Relaxed structures: ZrTa2N4

The amount of As in ZrTa2N4 was varied, by putting it in place of one N atom (next to 4 Ta) in cells of 42, 28 and 14 atoms. In each cell the atoms and the lattice relaxed.

ZrTa2N4 (Cmcm), relaxed in vdW-DF3-opt2 (Quantum ESPRESSO):
{"group": "Cmcm", "cell": {"a": 3.027, "b": 10.071, "c": 10.26}, "sites": [["N", "4a", 0, 0, 0], ["N", "4c", 0, 0.4621, 0.75], ["N", "8f", 0, 0.2746, 0.1194], ["Ta", "8f", 0, 0.3708, 0.5714], ["Zr", "4c", 0, 0.1232, 0.75]]}

ZrTa2N4 (Cmcm), relaxed in r2SCAN+D3(BJ) (our DFT code):
{"group": "Cmcm", "cell": {"a": 3.017, "b": 10.048, "c": 10.234}, "sites": [["N", "4a", 0, 0, 0], ["N", "4c", 0, 0.462, 0.75], ["N", "8f", 0, 0.2742, 0.1185], ["Ta", "8f", 0, 0.3713, 0.5716], ["Zr", "4c", 0, 0.1236, 0.75]]}

ZrTa2N4 (Cmcm), relaxed in HSE06 (our DFT code):
{"group": "Cmcm", "cell": {"a": 3.016, "b": 10.066, "c": 10.205}, "sites": [["N", "4a", 0, 0, 0], ["N", "4c", 0, 0.4636, 0.75], ["N", "8f", 0, 0.2743, 0.1184], ["Ta", "8f", 0, 0.3714, 0.572], ["Zr", "4c", 0, 0.124, 0.75]]}

As substituting for N (next to 4 Ta) in ZrTa2N4 (Cmcm), 4.17% As, relaxed in r2SCAN (our DFT code):
{"group": "C2/m", "cell": {"a": 10.348, "b": 9.272, "c": 10.071, "beta": 91.43}, "sites": [["As", "2a", 0, 0, 0], ["N", "2c", 0, 0, 0.5], ["N", "4g", 0, 0.3333, 0], ["N", "4h", 0, 0.3301, 0.5], ["N", "4i", 0.0395, 0.5, 0.7488], ["N", "4i", 0.2264, 0.5, 0.1219], ["N", "4i", 0.2283, 0.5, 0.3852], ["N", "8j", 0.0245, 0.1683, 0.7441], ["N", "8j", 0.2252, 0.16, 0.115], ["N", "8j", 0.2285, 0.1654, 0.385], ["Ta", "4i", 0.1224, 0.5, 0.5701], ["Ta", "4i", 0.1244, 0.5, 0.9337], ["Ta", "8j", 0.1345, 0.1663, 0.5803], ["Ta", "8j", 0.1449, 0.1778, 0.9025], ["Zr", "4i", 0.126, 0, 0.2516], ["Zr", "8j", 0.1231, 0.3327, 0.2513]]}

As substituting for N (next to 4 Ta) in ZrTa2N4 (Cmcm), 4.17% As, relaxed in PBEsol (our DFT code):
{"group": "C2/m", "cell": {"a": 10.304, "b": 9.197, "c": 10.021, "beta": 91.71}, "sites": [["As", "2a", 0, 0, 0], ["N", "2c", 0, 0, 0.5], ["N", "4g", 0, 0.3346, 0], ["N", "4h", 0, 0.3317, 0.5], ["N", "4i", 0.0387, 0.5, 0.7486], ["N", "4i", 0.2264, 0.5, 0.1246], ["N", "4i", 0.2266, 0.5, 0.3838], ["N", "8j", 0.0268, 0.1684, 0.7442], ["N", "8j", 0.2228, 0.159, 0.1162], ["N", "8j", 0.227, 0.1659, 0.3832], ["Ta", "4i", 0.1256, 0.5, 0.5703], ["Ta", "4i", 0.1277, 0.5, 0.9323], ["Ta", "8j", 0.1338, 0.1663, 0.5775], ["Ta", "8j", 0.1465, 0.1774, 0.9048], ["Zr", "4i", 0.1237, 0, 0.2525], ["Zr", "8j", 0.1206, 0.3329, 0.2493]]}

As substituting for N (next to 4 Ta) in ZrTa2N4 (Cmcm), 4.17% As, relaxed in r2SCAN+D3(BJ) (our DFT code):
{"group": "C2/m", "cell": {"a": 10.318, "b": 9.248, "c": 10.031, "beta": 91.41}, "sites": [["As", "2a", 0, 0, 0], ["N", "2c", 0, 0, 0.5], ["N", "4g", 0, 0.3327, 0], ["N", "4h", 0, 0.3298, 0.5], ["N", "4i", 0.0393, 0.5, 0.7489], ["N", "4i", 0.2263, 0.5, 0.1219], ["N", "4i", 0.228, 0.5, 0.3851], ["N", "8j", 0.0246, 0.1681, 0.7441], ["N", "8j", 0.2249, 0.1599, 0.1151], ["N", "8j", 0.2284, 0.1652, 0.3849], ["Ta", "4i", 0.1227, 0.5, 0.57], ["Ta", "4i", 0.1248, 0.5, 0.9338], ["Ta", "8j", 0.1345, 0.1664, 0.58], ["Ta", "8j", 0.1448, 0.1779, 0.9027], ["Zr", "4i", 0.1259, 0, 0.2515], ["Zr", "8j", 0.1228, 0.3328, 0.2511]]}

As substituting for N (next to 4 Ta) in ZrTa2N4 (Cmcm), 4.17% As, relaxed in HSE06 (our DFT code):
{"group": "C2/m", "cell": {"a": 10.318, "b": 9.259, "c": 10.021, "beta": 91.31}, "sites": [["As", "2a", 0, 0, 0], ["N", "2c", 0, 0, 0.5], ["N", "4g", 0, 0.331, 0], ["N", "4h", 0, 0.3285, 0.5], ["N", "4i", 0.0397, 0.5, 0.749], ["N", "4i", 0.2264, 0.5, 0.1214], ["N", "4i", 0.2285, 0.5, 0.385], ["N", "8j", 0.0234, 0.1678, 0.7441], ["N", "8j", 0.2248, 0.1607, 0.115], ["N", "8j", 0.2287, 0.1654, 0.3852], ["Ta", "4i", 0.121, 0.5, 0.5694], ["Ta", "4i", 0.1233, 0.5, 0.9356], ["Ta", "8j", 0.1353, 0.1666, 0.5817], ["Ta", "8j", 0.1444, 0.1788, 0.9022], ["Zr", "4i", 0.1268, 0, 0.2516], ["Zr", "8j", 0.1231, 0.3327, 0.2519]]}

As substituting for N (next to 4 Ta) in ZrTa2N4 (Cmcm), 6.25% As, relaxed in r2SCAN (our DFT code):
{"group": "P-1", "cell": {"a": 5.463, "b": 6.231, "c": 10.56, "alpha": 72.84, "beta": 83.17, "gamma": 72.56}, "sites": [["As", "1a", 0, 0, 0], ["N", "1c", 0, 0.5, 0], ["N", "2i", 0.0014, 0.7452, 0.499], ["N", "2i", 0.052, 0.6046, 0.2585], ["N", "2i", 0.0824, 0.1055, 0.2533], ["N", "2i", 0.4337, 0.7018, 0.8803], ["N", "2i", 0.4454, 0.1965, 0.8816], ["N", "2i", 0.4532, 0.3285, 0.6137], ["N", "2i", 0.4538, 0.8316, 0.6144], ["Ta", "2i", 0.2436, 0.9722, 0.4312], ["Ta", "2i", 0.2726, 0.1919, 0.071], ["Ta", "2i", 0.2788, 0.4758, 0.4181], ["Ta", "2i", 0.2983, 0.6201, 0.1036], ["Zr", "2i", 0.2382, 0.5656, 0.7489], ["Zr", "2i", 0.2387, 0.0671, 0.7447]]}

As substituting for N (next to 4 Ta) in ZrTa2N4 (Cmcm), 6.25% As, relaxed in r2SCAN+D3(BJ) (our DFT code):
{"group": "P-1", "cell": {"a": 5.446, "b": 6.212, "c": 10.519, "alpha": 72.85, "beta": 83.22, "gamma": 72.6}, "sites": [["As", "1a", 0, 0, 0], ["N", "1c", 0, 0.5, 0], ["N", "2i", 0.0014, 0.7451, 0.4991], ["N", "2i", 0.0514, 0.6044, 0.2584], ["N", "2i", 0.082, 0.1052, 0.2533], ["N", "2i", 0.4322, 0.7023, 0.8805], ["N", "2i", 0.4462, 0.1958, 0.8813], ["N", "2i", 0.4534, 0.328, 0.6138], ["N", "2i", 0.4539, 0.832, 0.6147], ["Ta", "2i", 0.2447, 0.9719, 0.4309], ["Ta", "2i", 0.2737, 0.1903, 0.0712], ["Ta", "2i", 0.2781, 0.4756, 0.4181], ["Ta", "2i", 0.2977, 0.6195, 0.1031], ["Zr", "2i", 0.2383, 0.5659, 0.749], ["Zr", "2i", 0.2385, 0.0672, 0.7449]]}

As substituting for N (next to 4 Ta) in ZrTa2N4 (Cmcm), 6.25% As, relaxed in HSE06 (our DFT code):
{"group": "P-1", "cell": {"a": 5.446, "b": 6.221, "c": 10.517, "alpha": 72.81, "beta": 83.22, "gamma": 72.58}, "sites": [["As", "1a", 0, 0, 0], ["N", "1c", 0, 0.5, 0], ["N", "2i", 0.001, 0.7437, 0.4988], ["N", "2i", 0.0505, 0.6048, 0.2586], ["N", "2i", 0.0828, 0.105, 0.2532], ["N", "2i", 0.4325, 0.7029, 0.8797], ["N", "2i", 0.4441, 0.1974, 0.8815], ["N", "2i", 0.4524, 0.8313, 0.6144], ["N", "2i", 0.4525, 0.3295, 0.6137], ["Ta", "2i", 0.241, 0.9723, 0.4322], ["Ta", "2i", 0.2732, 0.1933, 0.0699], ["Ta", "2i", 0.2796, 0.4758, 0.4177], ["Ta", "2i", 0.2972, 0.6192, 0.1038], ["Zr", "2i", 0.238, 0.0675, 0.7444], ["Zr", "2i", 0.2381, 0.5659, 0.7491]]}

As substituting for N (next to 4 Ta) in ZrTa2N4 (Cmcm), 12.5% As, relaxed in r2SCAN (our DFT code):
14
Lattice="-3.1425 0 0 -1.5712 5.2974 -0.1724 0 0.3611 -10.1982" pbc="T T T"
Ta -3.142 3.951 -9.208
N -1.571 2.681 -9.05
N -3.142 5.228 -7.683
Zr -3.142 1.5 -7.58
N -1.571 2.631 -6.324
Ta -3.142 4.066 -6.028
N 0 0.181 -5.099
Ta -1.571 1.592 -4.342
N -3.142 3.027 -4.047
Zr -1.571 4.158 -2.79
N -1.571 0.43 -2.688
N -3.142 2.977 -1.321
Ta -1.571 1.707 -1.163
As 0 0 0

As substituting for N (next to 4 Ta) in ZrTa2N4 (Cmcm), 12.5% As, relaxed in PBEsol (our DFT code):
14
Lattice="-3.1071 0 0 -1.5536 5.2834 -0.1766 0 0.3707 -10.1255" pbc="T T T"
Ta -3.107 3.928 -9.161
N -1.554 2.628 -8.976
N -3.107 5.204 -7.64
Zr -3.107 1.482 -7.533
N -1.554 2.618 -6.298
Ta -3.107 4.062 -5.967
N 0 0.185 -5.063
Ta -1.554 1.592 -4.335
N -3.107 3.036 -4.004
Zr -1.554 4.172 -2.77
N -1.554 0.45 -2.662
N -3.107 3.026 -1.327
Ta -1.554 1.727 -1.141
As 0 0 0

As substituting for N (next to 4 Ta) in ZrTa2N4 (Cmcm), 12.5% As, relaxed in vdW-DF3-opt2 (Quantum ESPRESSO):
14
Lattice="-3.1281 0 0 -1.5641 5.3103 -0.1762 0 0.3701 -10.1769" pbc="T T T"
Ta -3.128 3.947 -9.202
N -1.564 2.648 -9.024
N -3.128 5.233 -7.676
Zr -3.128 1.491 -7.565
N -1.564 2.629 -6.325
Ta -3.128 4.08 -6.001
N 0 0.185 -5.088
Ta -1.564 1.6 -4.352
N -3.128 3.051 -4.028
Zr -1.564 4.189 -2.788
N -1.564 0.448 -2.677
N -3.128 3.033 -1.329
Ta -1.564 1.734 -1.151
As 0 0 0

As substituting for N (next to 4 Ta) in ZrTa2N4 (Cmcm), 12.5% As, relaxed in r2SCAN+D3(BJ) (our DFT code):
14
Lattice="-3.133 0 0 -1.5665 5.2832 -0.17 0 0.3571 -10.1464" pbc="T T T"
Ta -3.133 3.936 -9.165
N -1.566 2.663 -9.005
N -3.133 5.213 -7.645
Zr -3.133 1.491 -7.543
N -1.566 2.62 -6.293
Ta -3.133 4.053 -5.996
N 0 0.179 -5.073
Ta -1.566 1.587 -4.321
N -3.133 3.02 -4.023
Zr -1.566 4.149 -2.774
N -1.566 0.427 -2.672
N -3.133 2.978 -1.311
Ta -1.566 1.705 -1.151
As 0 0 0

As substituting for N (next to 4 Ta) in ZrTa2N4 (Cmcm), 12.5% As, relaxed in HSE06 (our DFT code):
14
Lattice="-3.1328 0 0 -1.5664 5.2821 -0.1727 0 0.3624 -10.1456" pbc="T T T"
Ta -3.133 3.938 -9.164
N -1.566 2.668 -9.003
N -3.133 5.216 -7.646
Zr -3.133 1.494 -7.542
N -1.566 2.622 -6.295
Ta -3.133 4.053 -6.002
N 0 0.181 -5.073
Ta -1.566 1.591 -4.317
N -3.133 3.023 -4.023
Zr -1.566 4.15 -2.777
N -1.566 0.428 -2.672
N -3.133 2.977 -1.316
Ta -1.566 1.706 -1.154
As 0 0 0
